Crystal record: ZrSn2 (I41/amd)

This crystal was built from ZrIn2 (I41/amd) by replacing In by Sn.

We optimised the atoms and lattice with plane-wave r2SCAN in VASP, keeping the symmetry. For comparison we relaxed it with PBEsol (VASP) and the machine-learned potential PET-OMat-S.

Computing times, on virtual CPUs of a shared Intel Xeon server
Method | k-points | One run
r2SCAN (VASP) | 8×8×8 | 3.1 min on 8 CPUs
PBEsol (VASP) | 8×8×8 | 3.6 min on 4 CPUs
MS-PBEl (VASP) | 8×8×8 | 3.9 min on 8 CPUs
PET-OMat-S | n/a | under 1 s on 1 CPU
One run is the wall time to compute the 12-atom cell from scratch, at fixed geometry with those k-points, plus any analysis of its bands, orbitals and charges, which differs between methods.

The cell's proportions changed by 25% as it relaxed. The density of states is a broadened average over interpolated bands, and can be 20% or more from the value at the Fermi level itself.

The crystal is tetragonal, I41/amd (No. 141, origin choice 1), with a = 4.135 Å, c = 32.888 Å. Its sites are Zr 8e (0, 0, 0.0741); Sn 8e (0, 0, 0.2501), 8e (0, 0, 0.4067).

Formation energy (eV/atom): r2SCAN gives −0.325, PBEsol gives −0.410, PET-OMat-S gives −0.313
Volume per atom (Å³): r2SCAN gives 23.43, PBEsol gives 22.70, PET-OMat-S gives 23.79
Bulk modulus (GPa): PET-OMat-S gives 76
Density of states within 0.4 eV of E_F (states/eV per atom): r2SCAN gives 0.40, PBEsol gives 0.43

It has no band gap in r2SCAN, and the states at the Fermi level are mainly Zr d and Sn p.

A sample of this composition has been made, with a cell that fits Fddd (Pérez et al., 2008).

At 0 K, PET-OMat-S finds no imaginary vibration in a supercell of 48 atoms.